Relaxed structures: Sr3AlO4F

In Sr3AlO4F, one Al atom in 4 was replaced by Ge or Cd. All runs used one cell of 36 atoms, in which the atoms and the lattice relaxed.

Ge substituting for Al in Sr3AlO4F (I4/mcm), 1 in 4, spin-polarized, relaxed in r2SCAN (VASP):
{"group": "P-42m", "cell": {"a": 6.784, "c": 11.3}, "sites": [["Al", "1a", 0, 0, 0], ["Al", "1b", 0.5, 0.5, 0.5], ["Al", "1c", 0, 0, 0.5], ["F", "4m", 0, 0.5, 0.2554], ["Ge", "1d", 0.5, 0.5, 0], ["O", "4n", 0.142, 0.142, 0.6003], ["O", "4n", 0.1428, 0.1428, 0.8988], ["O", "4n", 0.3514, 0.3514, 0.1122], ["O", "4n", 0.3577, 0.3577, 0.3997], ["Sr", "2e", 0, 0.5, 0], ["Sr", "2f", 0, 0.5, 0.5], ["Sr", "4n", 0.1656, 0.1656, 0.2545], ["Sr", "4n", 0.3312, 0.3312, 0.747]]}

Ge substituting for Al in Sr3AlO4F (I4/mcm), 1 in 4, spin-polarized, relaxed in PBEsol (GPAW):
{"group": "P-42m", "cell": {"a": 6.737, "c": 11.282}, "sites": [["Al", "1a", 0, 0, 0], ["Al", "1b", 0.5, 0.5, 0.5], ["Al", "1c", 0, 0, 0.5], ["F", "4m", 0, 0.5, 0.2557], ["Ge", "1d", 0.5, 0.5, 0], ["O", "4n", 0.1439, 0.1439, 0.6014], ["O", "4n", 0.1446, 0.1446, 0.8977], ["O", "4n", 0.3502, 0.3502, 0.1119], ["O", "4n", 0.3559, 0.3559, 0.3985], ["Sr", "2e", 0, 0.5, 0], ["Sr", "2f", 0, 0.5, 0.5], ["Sr", "4n", 0.1653, 0.1653, 0.2544], ["Sr", "4n", 0.3315, 0.3315, 0.7471]]}

Cd substituting for Al in Sr3AlO4F (I4/mcm), 1 in 4, spin-polarized, relaxed in r2SCAN (VASP):
36
Lattice="-6.7682 0.0101 -0.0446 0.0101 -6.8119 0.0051 0.0758 -0.0086 11.4608" pbc="T T T"
O -1.199 -2.527 1.394
O -5.793 -4.416 1.459
O -2.378 -5.887 1.72
O -4.459 -0.916 1.705
Cd -6.696 -3.008 2.842
Sr -0.001 -6.349 2.91
Sr -3.303 -3.489 2.863
Al -3.39 -0.042 2.854
O -4.29 -5.825 4.006
O -2.399 -1.023 3.986
O -1.058 -4.314 4.232
O -5.334 -2.666 4.288
F -6.723 -0.017 5.524
Sr -2.209 -5.668 5.812
Sr -5.556 -4.58 5.799
Sr -1.104 -2.265 5.802
Sr -4.436 -1.146 5.798
F -3.301 -3.425 6.119
O -4.358 -5.943 7.449
O -5.856 -2.353 7.424
O -2.306 -0.894 7.438
O -0.826 -4.476 7.474
Al 0.044 -3.417 8.601
Al -3.342 -0.02 8.582
Sr 0.035 -0.026 8.578
Sr -3.334 -3.423 8.671
O -2.431 -5.825 9.735
O -5.706 -4.311 9.697
O -0.984 -2.502 9.72
O -4.254 -1.031 9.719
F 0.036 -0.02 11.26
Sr -4.466 -5.682 11.364
Sr -1.097 -4.574 11.389
F -3.365 -3.426 11.356
Sr -5.59 -2.26 11.374
Sr -2.238 -1.136 11.369

Cd substituting for Al in Sr3AlO4F (I4/mcm), 1 in 4, spin-polarized, relaxed in PBEsol (GPAW):
36
Lattice="-6.7249 0.0133 -0.0422 0.0133 -6.7666 0.0065 0.0716 -0.0109 11.4127" pbc="T T T"
O -1.184 -2.502 1.405
O -5.763 -4.392 1.457
O -2.339 -5.844 1.706
O -4.456 -0.899 1.681
Cd -6.642 -2.98 2.833
Al -3.37 -0.04 2.844
Sr 0.009 -6.295 2.897
Sr -3.267 -3.469 2.851
O -4.263 -5.763 4.004
O -2.39 -1.031 3.991
O -1.056 -4.278 4.211
O -5.281 -2.661 4.256
F -6.682 -0.017 5.458
Sr -2.195 -5.631 5.779
Sr -5.524 -4.546 5.77
Sr -1.104 -2.25 5.769
Sr -4.415 -1.141 5.765
F -3.284 -3.404 6.128
O -4.362 -5.916 7.405
O -0.818 -4.481 7.432
O -5.833 -2.31 7.374
O -2.266 -0.88 7.392
Al -3.325 -0.022 8.547
Sr 0.031 -0.027 8.532
Al 0.042 -3.397 8.565
Sr -3.313 -3.404 8.659
O -2.425 -5.759 9.713
O -5.642 -4.277 9.671
O -1.004 -2.493 9.696
O -4.222 -1.058 9.693
F 0.031 -0.023 11.175
Sr -4.441 -5.643 11.328
Sr -5.56 -2.248 11.34
Sr -2.223 -1.131 11.333
Sr -1.089 -4.541 11.355
F -3.345 -3.403 11.35
